Relaxed structures: YScTa2Ga4As4

A uniaxial stress strained YScTa2Ga4As4 along [100]. Positive strain is tensile. Indices refer to the conventional cell of the ordered crystal (C222). The atoms and the rest of the lattice relaxed, so that the only stress is the imposed one.

YScTa2Ga4As4 (C222), -1% uniaxial strain along [100], relaxed in PBEsol (VASP):
{"group": "C222", "cell": {"a": 8.744, "b": 9.067, "c": 5.163}, "sites": [["As", "4e", 0.1552, 0, 0], ["As", "4f", 0.1636, 0.5, 0.5], ["Ga", "8l", 0.0855, 0.2453, 0.7441], ["Sc", "2d", 0, 0, 0.5], ["Ta", "4k", 0.25, 0.25, 0.2497], ["Y", "2b", 0, 0.5, 0]]}

YScTa2Ga4As4 (C222), +1% uniaxial strain along [100], relaxed in PBEsol (VASP):
{"group": "C222", "cell": {"a": 8.921, "b": 9.051, "c": 5.143}, "sites": [["As", "4e", 0.1554, 0, 0], ["As", "4f", 0.164, 0.5, 0.5], ["Ga", "8l", 0.0862, 0.2453, 0.7437], ["Sc", "2d", 0, 0, 0.5], ["Ta", "4k", 0.25, 0.25, 0.2492], ["Y", "2b", 0, 0.5, 0]]}

YScTa2Ga4As4 (C222), +2% uniaxial strain along [100], relaxed in PBEsol (VASP):
{"group": "C222", "cell": {"a": 9.009, "b": 9.044, "c": 5.131}, "sites": [["As", "4e", 0.1556, 0, 0], ["As", "4f", 0.1643, 0.5, 0.5], ["Ga", "8l", 0.0869, 0.2453, 0.7435], ["Sc", "2d", 0, 0, 0.5], ["Ta", "4k", 0.25, 0.25, 0.2489], ["Y", "2b", 0, 0.5, 0]]}

YScTa2Ga4As4 (C222), +2% uniaxial strain along [100], other dimensions held, relaxed in PBEsol (VASP):
{"group": "C222", "cell": {"a": 9.009, "b": 9.059, "c": 5.153}, "sites": [["As", "4e", 0.1556, 0, 0], ["As", "4f", 0.1641, 0.5, 0.5], ["Ga", "8l", 0.0867, 0.2453, 0.7435], ["Sc", "2d", 0, 0, 0.5], ["Ta", "4k", 0.25, 0.25, 0.2491], ["Y", "2b", 0, 0.5, 0]]}
